Orthorhombic Ce2HfO6 from first principles

This crystal was derived from Ce2ZrO6 (P-3m1) by replacing Zr by Ti, then replacing Ti by Hf, then relaxing it anew from a structure of space group Immm.

The geometry is from PBEsol (VASP, 520 eV cutoff) under symmetry constraints. Single-point runs followed with r2SCAN (VASP). Values from the machine-learned potential MACE-MPA-0 follow a separate relaxation.

Computing times, on virtual CPUs of a shared server
Method | k-points | One run
PBEsol (VASP) | 7×7×7 | 3.4 min on 2 CPUs
r2SCAN (VASP) | 7×7×7 | 3.9 min on 4 CPUs
MACE-MPA-0 | n/a | 1.3 s on 1 CPU
One run is the wall time to compute the 9-atom cell from scratch, at fixed geometry with those k-points, plus any analysis of its bands, orbitals and charges, which differs between methods.

A machine-learned potential finds that this structure, once disturbed, distorts and gains at least 6 meV per atom. In PBEsol, the valence edge lies off the points of symmetry and was only roughly located, which at times puts the hole mass 10% or more off.

{"space_group": "Immm (No. 71)", "abc_angstrom": [3.745, 5.276, 11.14], "angles": [90, 90, 90], "sites": [["O", "8l", 0, 0.2422, 0.1591], ["O", "4h", 0.5, 0.2328, 0], ["Hf", "2a", 0, 0, 0], ["Ce", "4i", 0, 0, 0.3358]]}

Ce has 8 O at 2.31 to 2.35 Å; Hf has 8 O at 2.18 to 2.24 Å.

Property | Method and value
Band gap (eV) | PBEsol gives 1.98, r2SCAN gives 2.25
Formation energy (eV/atom) | PBEsol gives −3.535, MACE-MPA-0 gives −3.602
Volume per atom (Å³) | PBEsol gives 12.23, MACE-MPA-0 gives 12.68
Bulk modulus (GPa) | MACE-MPA-0 gives 198
Harmonic-mean hole mass (m_e) | PBEsol gives 1.50

In PBEsol the gap is nearly direct; the valence edge is mainly O p; the conduction edge is mainly Ce f.

At 0 K, MACE-MPA-0 finds it unstable, with imaginary vibration in a supercell of 72 atoms (down to 97i cm⁻¹). In PBEsol another structure, of space group P-3m1, lies 8 meV/atom lower.